Mg4Au5Cu (P4/mmm)

The starting structure is a calculated one from the Alexandria database (agm003642783).

Structure relaxed by r2SCAN in our DFT code. Relaxed separately: PBEsol (our DFT code), the machine-learned potential PET-OMat-S and the hybrid HSE06 (our DFT code).

Computing times, on virtual CPUs of a shared AMD EPYC server
Method | k-points | One run
r2SCAN (our DFT code) | 9×9×2 | 60 s on 1 CPU
r2SCAN (VASP) | 9×9×2 | not given
PBEsol (our DFT code) | 9×9×2 | 34 s on 1 CPU
LAK (VASP) | 9×9×2 | not given
HSE06 (our DFT code) | 9×9×2 | 91 s on 6 CPUs
PET-OMat-S | n/a | under 1 s on 1 CPU
One run is the wall time to compute the 10-atom cell from scratch, at fixed geometry with those k-points, plus any analysis of its bands, orbitals and charges, which differs between methods.

HSE06 tends to make a metal's bands too wide and its moments too large, so a GGA is often nearer to measurement. The density of states is a broadened average over interpolated bands, and can be 20% or more from the value at the Fermi level itself.

The crystal is tetragonal (P4/mmm). Its primitive cell in fractional coordinates:
a, b, c = 3.247, 3.247, 15.971 Å; α, β, γ = 90°, 90°, 90°
Mg 0 0 0.1886
Mg 0 0 0.8114
Mg 0 0 0.3962
Mg 0 0 0.6038
Cu 0 0 0
Au 0.5 0.5 0.5
Au 0.5 0.5 0.0901
Au 0.5 0.5 0.9099
Au 0.5 0.5 0.293
Au 0.5 0.5 0.707

Property | r2SCAN | PBEsol | PET-OMat-S | HSE06
Formation energy (eV/atom) | −0.501 | −0.490 | −0.506 | −0.494
Bulk modulus (GPa) | n/a | 103 | 87 | 93
Density of states within 0.4 eV of E_F (states/eV per atom) | 0.26 | 0.27 | n/a | 0.24

At 0 K, PBEsol finds no imaginary vibration at the zone centre.